Relaxed structures: Co5CuGa4

Films of Co5CuGa4 were cut with (110) or (101) faces. Each has the bulk's composition, and bare surfaces. Indices refer to the conventional cell of the ordered crystal (P4/mmm). On the cubic axes of the simpler crystal in which Cu and Ga aren't told apart, (110) is of the type {110} and (101) is of the type {510}. The in-plane lattice was held at the bulk's, and all atoms relaxed.

Co5CuGa4 (P4/mmm), spin-polarized, relaxed in r2SCAN (doubtful):
{"group": "P4/mmm", "cell": {"a": 2.889, "c": 13.849}, "sites": [["Co", "1a", 0, 0, 0], ["Co", "2g", 0, 0, 0.2014], ["Co", "2g", 0, 0, 0.4024], ["Cu", "1d", 0.5, 0.5, 0.5], ["Ga", "2h", 0.5, 0.5, 0.1012], ["Ga", "2h", 0.5, 0.5, 0.304]]}

The (110) surface of Co5CuGa4 (P4/mmm), 8.0 Å film, spin-polarized, relaxed in r2SCAN:
40
Lattice="13.8486 0 0 0 4.0859 0 0 0 19.0266" pbc="T T F"
Cu 6.924 0 5.828
Ga 4.179 0 5.967
Ga 9.669 0 5.967
Ga 1.461 0 6.341
Ga 12.387 0 6.341
Co 0 2.043 6.541
Co 2.895 2.043 6.494
Co 10.954 2.043 6.494
Co 5.552 2.043 6.599
Co 8.297 2.043 6.599
Co 5.688 0 7.925
Co 8.161 0 7.925
Co 0 0 8.447
Co 2.941 0 8.386
Co 10.908 0 8.386
Ga 1.484 2.043 8.563
Ga 12.365 2.043 8.563
Ga 4.339 2.043 8.671
Ga 9.51 2.043 8.671
Cu 6.924 2.043 8.796
Cu 6.924 0 10.23
Ga 4.339 0 10.355
Ga 9.51 0 10.355
Ga 1.484 0 10.464
Ga 12.365 0 10.464
Co 0 2.043 10.579
Co 2.941 2.043 10.641
Co 10.908 2.043 10.641
Co 5.688 2.043 11.102
Co 8.161 2.043 11.102
Co 5.552 0 12.428
Co 8.297 0 12.428
Co 0 0 12.486
Co 2.895 0 12.533
Co 10.954 0 12.533
Ga 1.461 2.043 12.686
Ga 12.387 2.043 12.686
Ga 4.179 2.043 13.06
Ga 9.669 2.043 13.06
Cu 6.924 2.043 13.198

The (101) surface of Co5CuGa4 (P4/mmm), 11.1 Å film, spin-polarized, relaxed in PBEsol:
40
Lattice="14.2992 0 0 0 2.8409 0 0 0 23.5864" pbc="T T F"
Co 8.46 0 6.616
Ga 0.954 1.42 6.584
Co 10.807 0 7.043
Ga 3.989 1.42 7.139
Cu 6.559 1.42 7.4
Co 13.747 0 7.69
Co 2.258 0 8.084
Ga 9.316 1.42 8.287
Ga 12.042 1.42 8.615
Co 5.029 0 8.708
Co 7.584 0 9.16
Ga 0.566 1.42 9.3
Ga 3.378 1.42 9.832
Co 10.428 0 9.925
Co 13.147 0 10.383
Cu 6.045 1.42 10.416
Co 1.665 0 10.946
Ga 8.636 1.42 10.913
Co 4.381 0 11.485
Ga 11.509 1.42 11.548
Ga 14.267 1.42 12.038
Co 7.096 0 12.102
Co 9.812 0 12.64
Ga 2.841 1.42 12.673
Co 12.629 0 13.203
Cu 5.432 1.42 13.171
Co 1.049 0 13.661
Ga 8.099 1.42 13.754
Ga 10.911 1.42 14.286
Co 3.893 0 14.427
Co 6.448 0 14.878
Ga 13.734 1.42 14.972
Ga 2.161 1.42 15.3
Co 9.219 0 15.503
Co 12.03 0 15.896
Cu 4.918 1.42 16.186
Ga 7.488 1.42 16.447
Co 0.67 0 16.544
Co 3.017 0 16.97
Ga 10.523 1.42 17.003
